Monoclinic Ti2Pt2S7Se from first principles

Ti2Pt2S7Se was built from Sn2Pt2S7Se (Cm; itself made from SnS2 by substitution) by replacing Sn by Ti.

How was it computed?
GPAW relaxed the cell in PBE, with GPAW's PBE PAW data sets, plane waves to 550 eV, Gaussian smearing of 0.02 eV. A copy was also relaxed with the machine-learned potential PET-OMat-S.

Computing times, on virtual CPUs of a shared server
Method | k-points | One run
PBE (GPAW) | 4×4×4 | 3.3 min on 4 CPUs
PET-OMat-S | n/a | under 1 s on 1 CPU
One run is the wall time to compute the 12-atom cell from scratch, at fixed geometry with those k-points, plus any analysis of its bands, orbitals and charges, which differs between methods.

Spin-orbit coupling is left out of the properties listed below, though the crystal holds Pt. The formation energy's elemental references include the S8 molecule.

Where are the atoms?
{"space_group": "Cm (No. 8)", "abc_angstrom": [11.743, 7.308, 6.895], "angles": [90, 125.13, 90], "sites": [["S", "2a", 0.3831, 0, 0.1704], ["S", "4b", 0.1264, 0.2637, 0.6213], ["S", "2a", 0.3531, 0, 0.61], ["S", "2a", 0.8913, 0, 0.6381], ["S", "4b", 0.1242, 0.2628, 0.117], ["Se", "2a", 0.8771, 0, 0.1444], ["Ti", "2a", 0.5934, 0, 0.8122], ["Ti", "2a", 0.6494, 0, 0.366], ["Pt", "4b", 0.3757, 0.2471, 0.3911]]}

What does the calculation predict?
Band gap (eV): PBE gives 0.39
Formation energy (eV/atom): PBE gives −0.773, PET-OMat-S gives −0.776
Volume per atom (Å³): PBE gives 20.16, PET-OMat-S gives 20.00
Bulk modulus (GPa): PET-OMat-S gives 48
Harmonic-mean electron mass (m_e): PBE gives 0.436

In PBE the gap is indirect; the valence edge is mainly S p and Se p.

What is known of its stability?
At 0 K, PET-OMat-S finds no imaginary vibration at the zone centre.